Relaxed structures: Li3Ga2

Films of Li3Ga2 with (0001) faces were cut to different thicknesses. Each has the bulk's composition, and bare surfaces. The in-plane lattice was held at the bulk's, and all atoms relaxed.

The (0001) surface of Li3Ga2 (R-3m), 4.6 Å film, relaxed in PBEsol (VASP) (doubtful):
5
Lattice="4.3056 0 0 -2.1528 3.7287 0 0 0 16.6782" pbc="T T F"
Li 0 2.486 6.343
Ga 0 0 7.719
Li 2.153 1.243 8.339
Ga 0 2.486 8.959
Li 0 0 10.335

The (0001) surface of Li3Ga2 (R-3m), 4.6 Å film, relaxed in PBE (GPAW):
5
Lattice="4.3945 0 0 -2.1973 3.8058 0 0 0 16.6782" pbc="T T F"
Li 0 2.537 6.359
Ga 0 0 7.673
Li 2.197 1.269 8.339
Ga 0 2.537 9.005
Li 0 0 10.319

The (0001) surface of Li3Ga2 (R-3m), 9.2 Å film, relaxed in PBEsol (VASP) (doubtful):
10
Lattice="4.3056 0 0 -2.1528 3.7287 0 0 0 21.275" pbc="T T F"
Ga 0 0 6.735
Li 0 2.486 7.335
Li 2.153 1.243 8.406
Li 0 0 9.403
Ga 0 2.486 10.097
Ga 2.153 1.243 11.178
Li 0 0 11.872
Li 0 2.486 12.869
Li 2.153 1.243 13.94
Ga 0 0 14.54

The (0001) surface of Li3Ga2 (R-3m), 9.2 Å film, relaxed in PBE (GPAW):
10
Lattice="4.3945 0 0 -2.1973 3.8058 0 0 0 21.275" pbc="T T F"
Ga 0 0 6.678
Li 0 2.537 7.282
Li 2.197 1.269 8.377
Li 0 0 9.382
Ga 0 2.537 10.065
Ga 2.197 1.269 11.21
Li 0 0 11.893
Li 0 2.537 12.898
Li 2.197 1.269 13.993
Ga 0 0 14.597

The (0001) surface of Li3Ga2 (R-3m), 13.8 Å film, relaxed in PBEsol (VASP) (doubtful):
15
Lattice="4.3056 0 0 -2.1528 3.7287 0 0 0 25.8718" pbc="T T F"
Ga 0 0 6.663
Li 0 2.486 7.268
Li 2.153 1.243 8.397
Li 0 0 9.43
Ga 0 2.486 10.092
Ga 2.153 1.243 11.113
Li 0 0 12.02
Li 0 2.486 12.936
Li 2.153 1.243 13.852
Ga 0 0 14.759
Ga 0 2.486 15.78
Li 2.153 1.243 16.441
Li 0 0 17.475
Li 0 2.486 18.604
Ga 2.153 1.243 19.209

The (0001) surface of Li3Ga2 (R-3m), 13.8 Å film, relaxed in PBE (GPAW):
15
Lattice="4.3945 0 0 -2.1973 3.8058 0 0 0 25.8718" pbc="T T F"
Ga 0 0 6.602
Li 0 2.537 7.2
Li 2.197 1.269 8.326
Li 0 0 9.393
Ga 0 2.537 10.028
Ga 2.197 1.269 11.105
Li 0 0 12.012
Li 0 2.537 12.936
Li 2.197 1.269 13.86
Ga 0 0 14.767
Ga 0 2.537 15.844
Li 2.197 1.269 16.479
Li 0 0 17.546
Li 0 2.537 18.672
Ga 2.197 1.269 19.269

The (0001) surface of Li3Ga2 (R-3m), 18.4 Å film, relaxed in PBEsol (VASP) (doubtful):
20
Lattice="4.3056 0 0 -2.1528 3.7287 0 0 0 30.4686" pbc="T T F"
Ga 0 0 6.686
Li 0 2.486 7.296
Li 2.153 1.243 8.423
Li 0 0 9.439
Ga 0 2.486 10.106
Ga 2.153 1.243 11.133
Li 0 0 12.016
Li 0 2.486 12.912
Li 2.153 1.243 13.897
Ga 0 0 14.791
Ga 0 2.486 15.677
Li 2.153 1.243 16.572
Li 0 0 17.557
Li 0 2.486 18.453
Ga 2.153 1.243 19.335
Ga 0 0 20.362
Li 0 2.486 21.03
Li 2.153 1.243 22.045
Li 0 0 23.173
Ga 0 2.486 23.783

The (0001) surface of Li3Ga2 (R-3m), 18.4 Å film, relaxed in PBE (GPAW):
20
Lattice="4.3945 0 0 -2.1973 3.8058 0 0 0 30.4686" pbc="T T F"
Ga 0 0 6.564
Li 0 2.537 7.175
Li 2.197 1.269 8.32
Li 0 0 9.355
Ga 0 2.537 10.005
Ga 2.197 1.269 11.089
Li 0 0 11.975
Li 0 2.537 12.881
Li 2.197 1.269 13.876
Ga 0 0 14.766
Ga 0 2.537 15.703
Li 2.197 1.269 16.592
Li 0 0 17.588
Li 0 2.537 18.493
Ga 2.197 1.269 19.379
Ga 0 0 20.464
Li 0 2.537 21.113
Li 2.197 1.269 22.148
Li 0 0 23.293
Ga 0 2.537 23.905
